PbGeCSi (Pm)

The starting structure is that of SiC (F-43m), with 1/2 of the Si replaced by Pb and 1/2 of the C replaced by Ge in one ordered arrangement.

Method
PBEsol: plane-wave DFT (VASP), gave the structure

Computing times, on virtual CPUs of a shared server
Method | k-points | One run
PBEsol (VASP) | 4×11×5 | 4.6 min on 2 CPUs
One run is the wall time to compute the 8-atom cell from scratch, at fixed geometry with those k-points, plus any analysis of its bands, orbitals and charges, which differs between methods.

A machine-learned potential finds that this structure, once disturbed, distorts and gains at least 14 meV per atom. The density of states is a broadened average over interpolated bands, and can be 20% or more from the value at the Fermi level itself. The orbitals' densities at the program's own Fermi level add up to more than the PBEsol density of states. Two such values in three are over 10% too low, and some by half. The formation energy's elemental references include diamond-cubic C.

Structure
The crystal is monoclinic (Pm). Its primitive cell in POSCAR format:
PbGeCSi
1.0
0 1.7668 7.9666
-3.1711 0 0
0 -6.7356 0.0162
C Si Ge Pb
2 2 2 2
Direct
0.9777 0.5 0.4817
0.6621 0.5 0.1445
0.5582 0 0.1545
0.8945 0.5 0.2098
0.0323 0 0.0101
0.2999 0 0.2613
0.2573 0.5 0.6216
0.818 0 0.6164

Properties
Method | Formation energy (eV/atom) | Volume per atom (Å³) | Density of states at E_F (states/eV per atom)
PBEsol | 0.571 | 21.28 | 0.21

It has no band gap in PBEsol. The machine-learned potential SevenNet-0 has no result, as it relaxes the parent to another structure.

Stability
In PBEsol it is unstable against its elements.